Relaxed structures: Ba2IrPt3Ge4

In Ba2IrPt3Ge4, one Ba atom in 8 was replaced by Sr or Cs. All runs used one cell of 40 atoms, in which the atoms and the lattice relaxed.

Ba2IrPt3Ge4 (P-4m2), relaxed in r2SCAN:
{"group": "P-4m2", "cell": {"a": 4.434, "c": 10.509}, "sites": [["Ba", "2g", 0, 0.5, 0.7455], ["Ge", "1c", 0.5, 0.5, 0.5], ["Ge", "1d", 0, 0, 0.5], ["Ge", "2g", 0, 0.5, 0.1197], ["Ir", "1a", 0, 0, 0], ["Pt", "1b", 0.5, 0.5, 0], ["Pt", "2g", 0, 0.5, 0.3798]]}

Ba2IrPt3Ge4 (P-4m2), relaxed in HSE12s:
{"group": "P-4m2", "cell": {"a": 4.395, "c": 10.582}, "sites": [["Ba", "2g", 0, 0.5, 0.7441], ["Ge", "1c", 0.5, 0.5, 0.5], ["Ge", "1d", 0, 0, 0.5], ["Ge", "2g", 0, 0.5, 0.1196], ["Ir", "1a", 0, 0, 0], ["Pt", "1b", 0.5, 0.5, 0], ["Pt", "2g", 0, 0.5, 0.3809]]}

Ba2IrPt3Ge4 (P-4m2), relaxed in HSE06:
{"group": "P-4m2", "cell": {"a": 4.398, "c": 10.577}, "sites": [["Ba", "2g", 0, 0.5, 0.7438], ["Ge", "1c", 0.5, 0.5, 0.5], ["Ge", "1d", 0, 0, 0.5], ["Ge", "2g", 0, 0.5, 0.1209], ["Ir", "1a", 0, 0, 0], ["Pt", "1b", 0.5, 0.5, 0], ["Pt", "2g", 0, 0.5, 0.3796]]}

Sr substituting for Ba in Ba2IrPt3Ge4 (P-4m2), 1 in 8, relaxed in r2SCAN:
40
Lattice="8.8369 0 0 0 8.8366 0 4.4184 -4.4183 10.4909" pbc="T T T"
Ir 4.418 0.001 0.016
Pt 2.213 2.209 0.012
Pt 6.624 2.209 0.012
Ir 4.418 4.418 0.016
Ir 8.837 4.437 0.026
Pt 2.186 6.627 0.024
Pt 6.651 6.627 0.024
Ir 8.837 8.818 0.026
Ge 2.2 -0.01 1.29
Ge 6.636 -0.01 1.29
Ge 2.2 4.428 1.29
Ge 6.636 4.428 1.29
Ba 4.418 2.209 2.663
Ba 8.837 2.209 2.674
Ba 4.418 6.627 2.674
Sr 8.837 6.627 2.658
Pt 2.183 -0.023 3.95
Pt 6.654 -0.023 3.95
Pt 2.183 4.441 3.95
Pt 6.654 4.441 3.95
Ge 4.418 0.001 5.219
Ge 8.837 -0.033 5.239
Ge 2.207 2.209 5.224
Ge 6.63 2.209 5.224
Ge 4.418 4.417 5.219
Ge 8.837 4.451 5.239
Ge 6.666 6.627 5.234
Ge 11.008 6.627 5.234
Pt 4.418 -2.209 6.465
Pt 4.418 2.209 6.48
Pt 8.837 2.209 6.483
Pt 8.837 -2.209 6.568
Ba 6.621 0.004 7.819
Ba 11.053 0.004 7.819
Ba 6.621 4.414 7.819
Ba 11.053 4.414 7.819
Ge 8.837 -2.209 9.232
Ge 4.418 2.209 9.224
Ge 4.418 -2.209 9.258
Ge 8.837 2.209 9.256

Sr substituting for Ba in Ba2IrPt3Ge4 (P-4m2), 1 in 8, relaxed in PBEsol:
40
Lattice="8.6893 0 0 0 8.6905 0 4.3446 -4.3452 10.511" pbc="T T T"
Ir 4.345 0 0.013
Pt 2.17 2.173 0.009
Pt 6.519 2.173 0.009
Ir 4.345 4.346 0.013
Ir 8.689 4.361 0.014
Pt 2.152 6.518 0.015
Pt 6.538 6.518 0.015
Ir 8.689 8.674 0.014
Ge 2.162 -0.01 1.337
Ge 6.527 -0.01 1.337
Ge 2.162 4.355 1.337
Ge 6.527 4.355 1.337
Ba 4.345 2.173 2.674
Ba 8.689 2.173 2.681
Ba 4.345 6.518 2.679
Sr 8.689 6.518 2.663
Pt 2.149 -0.022 3.926
Pt 6.54 -0.022 3.926
Pt 2.149 4.367 3.926
Pt 6.54 4.367 3.926
Ge 4.345 -0.002 5.237
Ge 2.169 2.173 5.238
Ge 6.52 2.173 5.238
Ge 4.345 4.347 5.237
Ge 8.689 -0.024 5.254
Ge 8.689 4.369 5.254
Ge 6.543 6.518 5.251
Ge 10.836 6.518 5.251
Pt 4.345 -2.173 6.549
Pt 4.345 2.173 6.544
Pt 8.689 -2.173 6.609
Pt 8.689 2.173 6.555
Ba 6.514 0.003 7.831
Ba 10.864 0.003 7.831
Ba 6.514 4.342 7.831
Ba 10.864 4.342 7.831
Ge 4.345 -2.173 9.201
Ge 8.689 -2.173 9.201
Ge 4.345 2.173 9.172
Ge 8.689 2.173 9.207

Sr substituting for Ba in Ba2IrPt3Ge4 (P-4m2), 1 in 8, relaxed in HSE12s:
40
Lattice="8.6505 0 0 0 8.6503 0 4.3253 -4.3252 10.7636" pbc="T T T"
Ir 4.325 0.003 0.022
Pt 2.166 2.163 0.019
Pt 6.484 2.163 0.019
Ir 4.325 4.322 0.022
Ir 8.651 4.342 0.028
Pt 2.144 6.488 0.025
Pt 6.506 6.488 0.025
Ir 8.651 8.633 0.028
Ge 2.151 -0.009 1.369
Ge 6.5 -0.009 1.369
Ge 2.151 4.334 1.369
Ge 6.5 4.334 1.369
Ba 4.325 2.163 2.742
Sr 8.651 6.488 2.723
Ba 8.651 2.163 2.77
Ba 4.325 6.488 2.766
Pt 2.137 -0.024 4.052
Pt 6.513 -0.024 4.052
Pt 2.137 4.349 4.052
Pt 6.513 4.349 4.052
Ge 8.651 -0.052 5.375
Ge 4.325 0.019 5.35
Ge 2.18 2.163 5.353
Ge 6.47 2.163 5.353
Ge 4.325 4.306 5.35
Ge 8.651 4.377 5.375
Ge 6.543 6.488 5.372
Ge 10.758 6.488 5.372
Pt 4.325 -2.163 6.587
Pt 8.651 2.163 6.598
Pt 4.325 2.163 6.675
Pt 8.651 -2.163 6.774
Ba 6.481 0.006 8.004
Ba 10.82 0.006 8.004
Ba 6.481 4.319 8.004
Ba 10.82 4.319 8.004
Ge 8.651 -2.163 9.432
Ge 4.325 2.163 9.422
Ge 4.325 -2.163 9.469
Ge 8.651 2.163 9.472

Sr substituting for Ba in Ba2IrPt3Ge4 (P-4m2), 1 in 8, relaxed in HSE06:
40
Lattice="8.6637 0 0 0 8.6644 0 4.3319 -4.3322 10.7462" pbc="T T T"
Ir 4.332 0.001 0.018
Pt 2.167 2.166 0.015
Pt 6.496 2.166 0.015
Ir 4.332 4.331 0.018
Ir 8.664 4.348 0.023
Pt 2.15 6.498 0.021
Pt 6.514 6.498 0.021
Ir 8.664 8.649 0.023
Ge 2.154 -0.009 1.372
Ge 6.509 -0.009 1.372
Ge 2.154 4.341 1.372
Ge 6.509 4.341 1.372
Ba 4.332 2.166 2.744
Sr 8.664 6.498 2.725
Ba 8.664 2.166 2.765
Ba 4.332 6.498 2.761
Pt 2.141 -0.023 4.038
Pt 6.523 -0.023 4.038
Pt 2.141 4.356 4.038
Pt 6.523 4.356 4.038
Ge 4.332 0.01 5.346
Ge 2.174 2.166 5.348
Ge 6.489 2.166 5.348
Ge 4.332 4.322 5.346
Ge 8.664 -0.041 5.369
Ge 8.664 4.374 5.369
Ge 6.542 6.498 5.365
Ge 10.785 6.498 5.365
Pt 4.332 -2.166 6.619
Pt 8.664 2.166 6.628
Pt 4.332 2.166 6.664
Pt 8.664 -2.166 6.757
Ba 6.491 0.006 7.989
Ba 10.836 0.006 7.989
Ba 6.491 4.326 7.989
Ba 10.836 4.326 7.989
Ge 4.332 -2.166 9.43
Ge 8.664 -2.166 9.409
Ge 4.332 2.166 9.396
Ge 8.664 2.166 9.433

Cs substituting for Ba in Ba2IrPt3Ge4 (P-4m2), 1 in 8, relaxed in r2SCAN (doubtful: the cells may differ in a second way, such as a distortion that only some of them made, so their differences needn't come from the stated change):
40
Lattice="8.8068 0 0 0 8.8062 0 4.4034 -4.4031 11.0104" pbc="T T T"
Ge 2.229 0.028 1.156
Ge 6.578 0.028 1.156
Ge 2.229 4.375 1.156
Ge 6.578 4.375 1.156
Ba 4.403 2.202 2.826
Ba 8.807 2.202 2.792
Ba 4.403 6.605 2.8
Cs 8.807 6.605 2.794
Pt 2.192 -0.011 4.387
Pt 6.615 -0.011 4.387
Pt 2.192 4.414 4.387
Pt 6.615 4.414 4.387
Ge 4.403 -0.072 5.519
Ge 6.679 2.202 5.517
Ge 10.935 2.202 5.517
Ge 4.403 4.475 5.519
Ge 6.61 -2.202 5.613
Ge 11.003 -2.202 5.613
Ge 8.807 -0.009 5.61
Ge 8.807 4.413 5.61
Pt 4.403 2.202 6.565
Pt 4.403 -2.202 6.899
Pt 8.807 -2.202 6.924
Pt 8.807 2.202 6.892
Ba 6.549 0.055 8.213
Ba 11.064 0.055 8.213
Ba 6.549 4.348 8.213
Ba 11.064 4.348 8.213
Ge 4.403 -2.202 9.636
Ge 8.807 -2.202 9.579
Ge 8.807 2.202 9.631
Ge 4.403 2.202 9.85
Pt 6.63 -2.202 10.914
Pt 10.983 -2.202 10.914
Ir 8.807 -0.02 10.911
Ir 8.807 4.423 10.911
Ir 4.403 -4.347 10.967
Ir 4.403 -0.056 10.967
Pt 6.673 2.202 10.967
Pt 10.94 2.202 10.967

Cs substituting for Ba in Ba2IrPt3Ge4 (P-4m2), 1 in 8, relaxed in PBEsol:
40
Lattice="8.7472 0 0 0 8.7477 0 4.3736 -4.3738 10.5225" pbc="T T T"
Ge 2.197 0.01 1.282
Ge 6.55 0.01 1.282
Ge 2.197 4.364 1.282
Ge 6.55 4.364 1.282
Cs 8.747 6.561 2.65
Ba 4.374 2.187 2.687
Ba 8.747 2.187 2.679
Ba 4.374 6.561 2.68
Pt 2.206 0.02 3.98
Pt 6.541 0.02 3.98
Pt 2.206 4.354 3.98
Pt 6.541 4.354 3.98
Ge 2.195 -2.187 5.269
Ge 6.552 -2.187 5.269
Ge 4.374 -0.008 5.283
Ge 8.747 0.009 5.271
Ge 6.571 2.187 5.285
Ge 10.924 2.187 5.285
Ge 4.374 4.382 5.283
Ge 8.747 4.365 5.271
Pt 4.374 -2.187 6.597
Pt 8.747 -2.187 6.574
Pt 4.374 2.187 6.568
Pt 8.747 2.187 6.602
Ba 6.558 -0.003 7.845
Ba 10.937 -0.003 7.845
Ba 6.558 4.376 7.845
Ba 10.937 4.376 7.845
Ge 4.374 -2.187 9.207
Ge 8.747 -2.187 9.197
Ge 4.374 2.187 9.213
Ge 8.747 2.187 9.202
Ir 4.374 -4.36 10.501
Pt 6.567 -2.187 10.512
Pt 10.927 -2.187 10.512
Ir 4.374 -0.014 10.501
Ir 8.747 -0.003 10.507
Pt 6.576 2.187 10.5
Pt 10.919 2.187 10.5
Ir 8.747 4.377 10.507

Cs substituting for Ba in Ba2IrPt3Ge4 (P-4m2), 1 in 8, relaxed in HSE12s (doubtful: the cells may differ in a second way, such as a distortion that only some of them made, so their differences needn't come from the stated change):
40
Lattice="8.6866 0 0 0 8.6825 0 4.3433 -4.3412 11.2852" pbc="T T T"
Ge 2.202 0.033 1.145
Ge 6.485 0.033 1.145
Ge 2.202 4.308 1.145
Ge 6.485 4.308 1.145
Ba 4.343 2.171 2.932
Ba 8.687 2.171 2.861
Ba 4.343 6.512 2.869
Cs 8.687 6.512 2.901
Pt 2.15 -0.025 4.548
Pt 6.537 -0.025 4.548
Pt 2.15 4.366 4.548
Pt 6.537 4.366 4.548
Ge 4.343 -0.12 5.666
Ge 6.634 2.171 5.66
Ge 10.739 2.171 5.66
Ge 4.343 4.461 5.666
Ge 6.502 -2.171 5.799
Ge 10.872 -2.171 5.799
Ge 8.687 0.004 5.79
Ge 8.687 4.337 5.79
Pt 4.343 2.171 6.619
Pt 8.687 -2.171 7.112
Pt 8.687 2.171 7.132
Pt 4.343 -2.171 7.153
Ba 6.447 0.073 8.402
Ba 10.926 0.073 8.402
Ba 6.447 4.269 8.402
Ba 10.926 4.269 8.402
Ge 4.343 -2.171 9.842
Ge 8.687 -2.171 9.783
Ge 8.687 2.171 9.846
Ge 4.343 2.171 10.087
Ir 4.343 -4.286 11.216
Pt 6.538 -2.171 11.152
Pt 10.835 -2.171 11.152
Ir 4.343 -0.056 11.216
Ir 8.687 -0.019 11.154
Pt 6.576 2.171 11.225
Pt 10.797 2.171 11.225
Ir 8.687 4.36 11.154

Cs substituting for Ba in Ba2IrPt3Ge4 (P-4m2), 1 in 8, relaxed in HSE06 (doubtful: the cells may differ in a second way, such as a distortion that only some of them made, so their differences needn't come from the stated change):
40
Lattice="8.6547 0 0 0 8.6512 0 4.3274 -4.3256 11.1889" pbc="T T T"
Ge 2.19 0.028 1.253
Ge 6.464 0.028 1.253
Ge 2.19 4.298 1.253
Ge 6.464 4.298 1.253
Ba 8.655 2.163 2.844
Ba 4.327 6.488 2.847
Ba 4.327 2.163 2.901
Cs 8.655 6.488 2.873
Pt 2.15 -0.017 4.406
Pt 6.505 -0.017 4.406
Pt 2.15 4.342 4.406
Pt 6.505 4.342 4.406
Ge 4.327 -0.107 5.596
Ge 6.595 2.163 5.592
Ge 10.714 2.163 5.592
Ge 4.327 4.432 5.596
Ge 6.473 -2.163 5.701
Ge 10.837 -2.163 5.701
Ge 8.655 0.011 5.692
Ge 8.655 4.315 5.692
Pt 4.327 2.163 6.604
Pt 8.655 -2.163 7.013
Pt 4.327 -2.163 7.081
Pt 8.655 2.163 7.063
Ba 6.438 0.056 8.323
Ba 10.872 0.056 8.323
Ba 6.438 4.269 8.323
Ba 10.872 4.269 8.323
Ge 8.655 -2.163 9.709
Ge 4.327 -2.163 9.755
Ge 8.655 2.163 9.752
Ge 4.327 2.163 9.952
Pt 6.508 -2.163 11.109
Pt 10.801 -2.163 11.109
Ir 8.655 -0.012 11.108
Ir 8.655 4.338 11.108
Ir 4.327 -4.281 11.151
Ir 4.327 -0.045 11.151
Pt 6.539 2.163 11.156
Pt 10.771 2.163 11.156
